Computed properties of Fe9S8 (Fm-3m)

This crystal was modelled from Co9Se8 (Fm-3m) by replacing Co by Fe, then replacing Se by S.

Structure relaxed by PBEsol in the program VASP. Also run on that structure: the hybrid HSE06 (VASP). Relaxed separately: the machine-learned potential SevenNet-l3i5.

Computing times, on virtual CPUs of a shared Intel Xeon server
Method | k-points | One run
PBEsol (VASP) | 5×5×5 | not given
HSE06 (VASP) | 3×3×3 | not given
SevenNet-l3i5 | n/a | 1.6 s on 1 CPU
PBEsol+DMFT (w2dynamics) | 6×6×6 | 15 min on 8 CPUs
One run is the wall time to compute the 17-atom cell from scratch, at fixed geometry with those k-points, plus any analysis of its bands, orbitals and charges, which differs between methods. DMFT's k-points and times are for primitive cells, which can have fewer atoms, and one run covers its bands and all the iterations of its loop.

The formation energy's elemental references include the S8 molecule. Bulk Fe9S8 was computed with parallel spins. At its relaxed geometry under PBEsol, one antiparallel start ends about 40 meV per magnetic atom higher, and no other order was tried.

Property | Method and value
Formation energy (eV/atom) | SevenNet-l3i5 gives −0.387
Spin moment per atom (μB) | HSE06 gives 1.51
Volume per atom (Å³) | SevenNet-l3i5 gives 14.03
Bulk modulus (GPa) | SevenNet-l3i5 gives 155

Dynamical mean-field theory (PBEsol+DMFT in w2dynamics; U = 6.6 eV and J = 0.82 eV on Fe d; a static U of 3 eV on S p) describes the paramagnet at 600 K. Such results depend on U and J, and some true Mott insulators stay metals. The paramagnet is a metal whose quasiparticles are damped, so its mass enhancement is rough. It has a mass enhancement of 2.7 and unscreened d moments of up to 1.2 μB.

At 0 K, SevenNet-l3i5 finds it unstable, with imaginary vibration at the zone centre (down to 138i cm⁻¹).

The crystal is cubic (Fm-3m). Its primitive cell in POSCAR format:
Fe9S8
1.0
0 4.8484 4.8484
4.8484 0 4.8484
4.8484 4.8484 0
Fe S
9 8
Direct
0 0 0
0.3758 0.3758 0.3758
0.6242 0.6242 0.6242
0.1274 0.6242 0.6242
0.8726 0.3758 0.3758
0.3758 0.3758 0.8726
0.6242 0.6242 0.1274
0.6242 0.1274 0.6242
0.3758 0.8726 0.3758
0.25 0.25 0.25
0.75 0.75 0.75
0.7688 0.2312 0.2312
0.2312 0.7688 0.7688
0.2312 0.7688 0.2312
0.7688 0.2312 0.7688
0.2312 0.2312 0.7688
0.7688 0.7688 0.2312